Fe2Pd3Pt3 (Fmm2)

This crystal was built from FePd3 (Pmmm; itself made from CoPt by substitution) by replacing 50% of the Pd by Pt in an ordered pattern.

VASP relaxed the cell in PBE, with PBE PAW potentials (Fe, Pd, Pt), a 450 eV cutoff, Gaussian smearing of 0.1 eV. That geometry also served for r2SCAN (our DFT code) and all-electron LDA (FLEUR). A copy was also relaxed with the machine-learned potential SevenNet-l3i5.

Computing times, on virtual CPUs of a shared Intel Xeon (Granite Rapids) server
Method | k-points | One run
PBE (VASP) | 9×9×9 | not given
LDA (FLEUR) | 9×9×9 | 20 min on 8 CPUs
r2SCAN (our DFT code) | 9×9×9 | not given
SevenNet-l3i5 | n/a | under 1 s on 1 CPU
One run is the wall time to compute the 8-atom cell from scratch, at fixed geometry with those k-points, plus any analysis of its bands, orbitals and charges, which differs between methods.

The density of states is a broadened average over interpolated bands, and can be 20% or more from the value at the Fermi level itself. Bulk Fe2Pd3Pt3 was computed with parallel spins. At its relaxed geometry under PBE, one antiparallel start ends about 135 meV per magnetic atom higher, and no other order was tried.

Property | Method and value
Formation energy (eV/atom) | PBE gives −0.150, SevenNet-l3i5 gives −0.108
Spin moment per atom (μB) | PBE gives 0.99, r2SCAN gives 1.05, LDA gives 0.94
Volume per atom (Å³) | PBE gives 14.75, SevenNet-l3i5 gives 14.68
Bulk modulus (GPa) | SevenNet-l3i5 gives 217
Density of states within 0.4 eV of E_F (states/eV per atom) | PBE gives 0.97, r2SCAN gives 0.73, LDA gives 1.05

It has no band gap in PBE, and the states at the Fermi level are mainly Pd d, Pt d and Fe d.

At 0 K, SevenNet-l3i5 finds no imaginary vibration in a supercell of 64 atoms. Its PBE energy of mixing from FePd3 and FePt3 in the Pmmm structure is −33 meV/atom.

Orthorhombic, Fmm2 (No. 42), with a = 5.504 Å, b = 7.670 Å, c = 11.181 Å
Fe 8b (1/4, 1/4, 0.4990)
Pt 4a (0, 0, 0.8791), 4a (0, 0, 0.3811), 4a (0, 0, 0.6212)
Pd 8b (1/4, 1/4, 0.2498), 4a (0, 0, 0.1211)